Monoclinic Ag2H2OS from first principles

This crystal was built from Li2H2OS (Pm; itself made from NaOH by substitution) by replacing Li by Ag.

Method
We optimised the atoms and lattice with plane-wave PBE in Quantum ESPRESSO, keeping the symmetry. We then ran r2SCAN (GPAW) on the result.

Computing times, on virtual CPUs of a shared server
Method | k-points | One run
PBE (Quantum ESPRESSO) | 7×6×5 | 6 min on 1 CPU
r2SCAN (GPAW) | 7×6×5 | not given
One run is the wall time to compute the 6-atom cell from scratch, at fixed geometry with those k-points, plus any analysis of its bands, orbitals and charges, which differs between methods.

An atom moved by 1.3 Å as the cell relaxed, so its bonds may not be those that it was built with. The cell's proportions changed by 36% as it relaxed. A machine-learned potential finds that this structure, once disturbed, distorts and gains at least 27 meV per atom. The formation energy's elemental references include the S8 molecule.

Properties
Property | Method and value
Band gap (eV) | PBE gives 0.00, r2SCAN gives 0.32
Formation energy (eV/atom) | PBE gives −0.250
Volume per atom (Å³) | PBE gives 15.55

It has no band gap in PBE. The machine-learned potential SevenNet-l3i5+D3(BJ) has no result, as it relaxes the crystal to another structure.

Structure
{"space_group": "Pm (No. 6)", "abc_angstrom": [4.478, 4.234, 4.939], "angles": [90, 95.04, 90], "sites": [["H", "1a", 0.1079, 0, 0.4186], ["H", "1b", 0.2251, 0.5, 0.6123], ["Ag", "1a", 0.586, 0, 0.7815], ["Ag", "1b", 0.9423, 0.5, 0.0661], ["O", "1b", 0.3267, 0.5, 0.7973], ["S", "1a", 0.8119, 0, 0.3243]]}